Relaxed structures: TiCuAl4

In TiCuAl4, one Al atom in 16 was replaced by Si, Ge or Pb. All runs used one cell of 24 atoms, in which the atoms and the lattice relaxed.

Si substituting for Al in TiCuAl4 (I4/mmm), 1 in 16, relaxed in PBEsol (GPAW):
{"group": "C2/m", "cell": {"a": 13.997, "b": 8.916, "c": 8.851, "beta": 128.39}, "sites": [["Al", "2a", 0, 0, 0], ["Al", "2b", 0, 0.5, 0], ["Al", "2d", 0, 0.5, 0.5], ["Al", "4e", 0.25, 0.25, 0], ["Al", "4f", 0.25, 0.25, 0.5], ["Al", "4i", 0.2491, 0, 0.2568], ["Al", "4i", 0.2497, 0, 0.7561], ["Al", "8j", 0.0015, 0.2503, 0.724], ["Cu", "4i", 0.1252, 0.5, 0.3697], ["Cu", "4i", 0.1266, 0, 0.883], ["Si", "2c", 0, 0, 0.5], ["Ti", "4i", 0.1204, 0, 0.3811], ["Ti", "4i", 0.1247, 0.5, 0.8711]]}

Ge substituting for Al in TiCuAl4 (I4/mmm), 1 in 16, relaxed in PBEsol (GPAW):
{"group": "C2/m", "cell": {"a": 14.019, "b": 8.931, "c": 8.873, "beta": 128.34}, "sites": [["Al", "2a", 0, 0, 0], ["Al", "2b", 0, 0.5, 0], ["Al", "2d", 0, 0.5, 0.5], ["Al", "4e", 0.25, 0.25, 0], ["Al", "4f", 0.25, 0.25, 0.5], ["Al", "4i", 0.2483, 0.5, 0.2462], ["Al", "4i", 0.2499, 0, 0.2539], ["Al", "8j", 0.0007, 0.2512, 0.7607], ["Cu", "4i", 0.1254, 0.5, 0.3752], ["Cu", "4i", 0.1283, 0, 0.8829], ["Ge", "2c", 0, 0, 0.5], ["Ti", "4i", 0.1209, 0, 0.3782], ["Ti", "4i", 0.1251, 0.5, 0.8743]]}

Pb substituting for Al in TiCuAl4 (I4/mmm), 1 in 16, relaxed in PBEsol (GPAW):
{"group": "C2/m", "cell": {"a": 14.275, "b": 8.905, "c": 9.03, "beta": 129.07}, "sites": [["Al", "2a", 0, 0, 0], ["Al", "2b", 0, 0.5, 0], ["Al", "2d", 0, 0.5, 0.5], ["Al", "4e", 0.25, 0.25, 0], ["Al", "4f", 0.25, 0.25, 0.5], ["Al", "4i", 0.2409, 0.5, 0.2463], ["Al", "4i", 0.2466, 0.5, 0.7475], ["Al", "8j", 0.0002, 0.2502, 0.214], ["Cu", "4i", 0.1234, 0.5, 0.379], ["Cu", "4i", 0.1323, 0, 0.8924], ["Pb", "2c", 0, 0, 0.5], ["Ti", "4i", 0.1232, 0.5, 0.8758], ["Ti", "4i", 0.1257, 0, 0.3719]]}
